Relaxed structures: LaCoPdSb2

Films of LaCoPdSb2 with (110) faces were cut to different thicknesses. Each has the bulk's composition, and bare surfaces. Indices refer to the conventional cell of the ordered crystal (Cmme). On the tetragonal axes of the simpler crystal in which Co and Pd aren't told apart, (110) is of the type {100}. The in-plane lattice was held at the bulk's, and all atoms relaxed.

LaCoPdSb2 (P4/nmm), relaxed in r2SCAN+rVV10:
{"group": "P4/nmm", "origin": 2, "cell": {"a": 4.538, "c": 10.088}, "sites": [["Co", "2c", 0.25, 0.25, 0.3915], ["La", "2c", 0.25, 0.25, 0.7489], ["Pd", "2a", 0.25, 0.75, 0], ["Sb", "2b", 0.25, 0.75, 0.5], ["Sb", "2c", 0.25, 0.25, 0.1464]]}

The (110) surface of LaCoPdSb2 (P4/nmm), 4.5 Å film, relaxed in r2SCAN:
10
Lattice="10.1268 0 0 0 4.5578 0 0 0 15.2528" pbc="T T F"
Sb 4.929 0.014 5.935
Sb 1.699 2.294 6.488
La 7.26 2.294 6.651
Pd 0.435 0.015 7
Co 4.267 2.292 7.02
Co 5.86 0.017 8.232
Pd 9.692 2.294 8.253
La 2.866 0.015 8.601
Sb 8.428 0.015 8.765
Sb 5.198 2.296 9.317

The (110) surface of LaCoPdSb2 (P4/nmm), 4.5 Å film, relaxed in PBEsol:
10
Lattice="10.05 0 0 0 4.5056 0 0 0 15.2528" pbc="T T F"
Sb 4.883 0.015 5.936
Sb 1.702 2.268 6.503
La 7.195 2.268 6.659
Pd 0.436 0.015 7.003
Co 4.242 2.267 7.025
Co 5.808 0.015 8.227
Pd 9.614 2.268 8.249
La 2.855 0.015 8.594
Sb 8.348 0.015 8.75
Sb 5.167 2.268 9.316

The (110) surface of LaCoPdSb2 (P4/nmm), 4.5 Å film, relaxed in r2SCAN+rVV10:
10
Lattice="10.0886 0 0 0 4.5375 0 0 0 15.2528" pbc="T T F"
Sb 4.909 0.014 5.938
Sb 1.69 2.284 6.479
La 7.246 2.284 6.65
Pd 0.417 0.015 6.988
Co 4.25 2.282 7.022
Co 5.839 0.017 8.231
Pd 9.672 2.284 8.265
La 2.842 0.015 8.603
Sb 8.398 0.015 8.774
Sb 5.18 2.285 9.315

The (110) surface of LaCoPdSb2 (P4/nmm), 6.8 Å film, relaxed in r2SCAN:
15
Lattice="10.1268 0 0 0 4.5578 0 0 0 17.5056" pbc="T T F"
Sb 5.05 0.018 6.255
Sb 1.485 2.297 6.351
Co 3.948 2.297 6.602
La 7.497 2.297 6.644
Pd 0.154 0.018 6.788
La 2.551 0.018 8.753
Co 6.122 0.018 8.753
Sb 8.576 0.018 8.753
Sb 5.066 2.297 8.753
Pd 10.124 2.297 8.753
Pd 0.154 0.018 10.718
Co 3.948 2.297 10.903
La 7.497 2.297 10.861
Sb 1.485 2.297 11.155
Sb 5.05 0.018 11.25

The (110) surface of LaCoPdSb2 (P4/nmm), 6.8 Å film, relaxed in PBEsol:
15
Lattice="10.05 0 0 0 4.5056 0 0 0 17.5056" pbc="T T F"
Sb 5.011 0.018 6.28
Sb 1.475 2.271 6.376
Co 3.914 2.271 6.613
La 7.446 2.271 6.664
Pd 0.146 0.018 6.803
La 2.541 0.018 8.753
Co 6.073 0.018 8.753
Sb 8.504 0.018 8.753
Pd 0.003 2.271 8.753
Sb 5.029 2.271 8.753
Pd 0.146 0.018 10.702
La 7.446 2.271 10.841
Co 3.914 2.271 10.892
Sb 1.475 2.271 11.13
Sb 5.011 0.018 11.225

The (110) surface of LaCoPdSb2 (P4/nmm), 6.8 Å film, relaxed in r2SCAN+rVV10:
15
Lattice="10.0886 0 0 0 4.5375 0 0 0 17.5056" pbc="T T F"
Sb 5.032 0.018 6.262
Sb 1.474 2.287 6.352
Co 3.93 2.287 6.607
La 7.483 2.287 6.639
Pd 0.144 0.018 6.79
La 2.542 0.018 8.753
Co 6.098 0.018 8.753
Sb 8.54 0.018 8.753
Pd 0.001 2.287 8.753
Sb 5.049 2.287 8.753
Pd 0.144 0.018 10.716
Co 3.93 2.287 10.899
La 7.483 2.287 10.866
Sb 5.032 0.018 11.244
Sb 1.474 2.287 11.154

The (110) surface of LaCoPdSb2 (P4/nmm), 9.0 Å film, relaxed in r2SCAN:
20
Lattice="10.1268 0 0 0 4.5578 0 0 0 19.7584" pbc="T T F"
Sb 5.047 0.021 6.207
Sb 1.451 2.3 6.236
Co 3.921 2.3 6.611
La 7.504 2.3 6.739
Pd 0.128 0.021 6.783
La 2.547 0.021 8.574
Pd 10.09 2.3 8.575
Co 6.158 0.021 8.652
Sb 5.034 2.3 8.791
Sb 8.639 0.021 8.912
Sb 1.488 2.3 10.846
Sb 5.093 0.021 10.967
Co 3.969 2.3 11.106
Pd 0.037 0.021 11.183
La 7.58 2.3 11.184
La 2.623 0.021 13.019
Pd 9.999 2.3 12.975
Co 6.206 0.021 13.147
Sb 8.676 0.021 13.523
Sb 5.08 2.3 13.551

The (110) surface of LaCoPdSb2 (P4/nmm), 9.0 Å film, relaxed in PBEsol:
20
Lattice="10.05 0 0 0 4.5056 0 0 0 19.7584" pbc="T T F"
Sb 5.001 0.02 6.253
Sb 1.428 2.273 6.271
Co 3.875 2.273 6.642
Pd 0.105 0.02 6.803
La 7.454 2.273 6.772
La 2.531 0.021 8.596
Pd 10.021 2.273 8.602
Co 6.121 0.021 8.66
Sb 4.998 2.274 8.802
Sb 8.574 0.02 8.929
Sb 1.476 2.274 10.829
Sb 5.052 0.021 10.956
Co 3.929 2.274 11.098
Pd 0.029 0.022 11.156
La 7.519 2.274 11.162
La 2.596 0.022 12.987
Pd 9.945 2.275 12.955
Co 6.175 0.022 13.116
Sb 8.622 0.022 13.487
Sb 5.049 2.275 13.506

The (110) surface of LaCoPdSb2 (P4/nmm), 9.0 Å film, relaxed in r2SCAN+rVV10:
20
Lattice="10.0886 0 0 0 4.5375 0 0 0 19.7584" pbc="T T F"
Sb 5.026 0.021 6.217
Sb 1.433 2.29 6.245
Co 3.897 2.29 6.62
La 7.488 2.29 6.736
Pd 0.11 0.021 6.793
La 2.539 0.021 8.583
Pd 10.055 2.29 8.593
Co 6.133 0.021 8.656
Sb 5.016 2.29 8.792
Sb 8.6 0.021 8.918
Sb 1.488 2.29 10.84
Sb 5.072 0.021 10.967
Co 3.955 2.29 11.102
Pd 0.034 0.021 11.166
La 7.55 2.29 11.175
La 2.6 0.021 13.022
Pd 9.978 2.29 12.965
Co 6.192 0.021 13.138
Sb 8.656 0.021 13.513
Sb 5.063 2.29 13.541
